Monoclinic MgPtGe2N4 from first principles

MgPtGe2N4 was built from MgSnGe2N4 (Cm; itself made from SnGeN2 by substitution) by replacing Sn by Pb, then replacing Pb by Pt.

We optimised the atoms and lattice with plane-wave PBEsol in Quantum ESPRESSO, keeping the symmetry. For comparison we relaxed it with the machine-learned potential PET-OMat-S.

Computing times, on virtual CPUs of a shared server
Method | k-points | One run
PBEsol (Quantum ESPRESSO) | 8×8×8 | 2.7 min on 8 CPUs
PET-OMat-S | n/a | under 1 s on 1 CPU
One run is the wall time to compute the 8-atom cell from scratch, at fixed geometry with those k-points, plus any analysis of its bands, orbitals and charges, which differs between methods.

A machine-learned potential finds that this structure, once disturbed, distorts and gains at least 148 meV per atom.

The crystal is monoclinic (Cm). Its primitive cell in JSON:
{"lattice_angstrom": [[4.7532, -2.5697, -0.0108], [4.7532, 2.5697, -0.0108], [-2.8948, 0.0, 4.2153]], "species": ["N", "N", "N", "N", "Mg", "Ge", "Ge", "Pt"], "fractional": [[0.6017, 0.6017, 0.9641], [0.3936, 0.3936, 0.2456], [0.993, 0.4953, 0.5787], [0.4953, 0.993, 0.5787], [0.1541, 0.1541, 0.1601], [0.6094, 0.6094, 0.6178], [0.3867, 0.3867, 0.8793], [0.8664, 0.8664, 0.4758]]}

Mg has 3 N at 2.06 to 2.21 Å; Ge has 4 N at 1.81 to 1.90 Å; Pt has 3 N at 1.99 to 2.39 Å.

Property | PBEsol | PET-OMat-S
Formation energy (eV/atom) | 0.145 | 0.200
Volume per atom (Å³) | 12.85 | 13.42

It has no band gap in PBEsol.

At 0 K, PET-OMat-S finds it unstable, with imaginary vibration at the zone centre (down to 158i cm⁻¹). In PBEsol it is unstable against its elements.